Relaxed structures: ZrTi2N3

Films of ZrTi2N3 with (110) faces were cut to different thicknesses. Each has the bulk's composition, and bare surfaces. Indices refer to the conventional cell of the ordered crystal (I4/mmm). On the cubic axes of the simpler crystal in which Ti and Zr aren't told apart, (110) is of the type {100}. The in-plane lattice was held at the bulk's, and all atoms relaxed.

The (110) surface of ZrTi2N3 (I4/mmm), 4.4 Å film, relaxed in PBEsol:
12
Lattice="4.353 0 0 -2.1765 6.5018 0 0 0 15.1764" pbc="T T F"
N 0 0 6.509
Zr 2.176 0 6.506
N 2.176 2.226 6.48
N 0 4.276 6.48
Ti 0 2.23 6.644
Ti 2.176 4.272 6.644
Ti 2.176 2.23 8.532
Ti 0 4.272 8.532
Zr 0 0 8.67
N 2.176 0 8.668
N 0 2.226 8.697
N 2.176 4.276 8.697

The (110) surface of ZrTi2N3 (I4/mmm), 6.5 Å film, relaxed in PBEsol:
18
Lattice="4.353 0 0 -2.1765 6.5018 0 0 0 17.3528" pbc="T T F"
N 0 0 6.369
Zr 2.176 0 6.534
N 2.176 2.231 6.493
N 0 4.271 6.493
Ti 0 2.24 6.699
Ti 2.176 4.262 6.699
Zr 0 0 8.676
N 2.176 0 8.676
N 0 2.216 8.676
Ti 2.176 2.204 8.676
Ti 0 4.298 8.676
N 2.176 4.286 8.676
Ti 0 2.24 10.653
Ti 2.176 4.262 10.653
Zr 2.176 0 10.819
N 2.176 2.231 10.859
N 0 4.271 10.859
N 0 0 10.983

The (110) surface of ZrTi2N3 (I4/mmm), 8.7 Å film, relaxed in PBEsol:
24
Lattice="4.353 0 0 -2.1765 6.5018 0 0 0 19.5293" pbc="T T F"
N 0 0 6.392
Zr 2.176 0 6.508
N 2.176 2.227 6.542
N 0 4.275 6.542
Ti 0 2.243 6.715
Ti 2.176 4.258 6.715
N 2.176 0 8.595
Zr 0 0 8.694
N 0 2.219 8.68
Ti 2.176 2.219 8.746
Ti 0 4.283 8.746
N 2.176 4.283 8.68
Zr 2.176 0 10.835
Ti 0 2.219 10.783
N 2.176 2.219 10.849
N 0 4.283 10.849
Ti 2.176 4.283 10.783
N 0 0 10.934
Ti 2.176 2.243 12.814
Ti 0 4.258 12.814
Zr 0 0 13.021
N 0 2.227 12.987
N 2.176 4.275 12.987
N 2.176 0 13.138
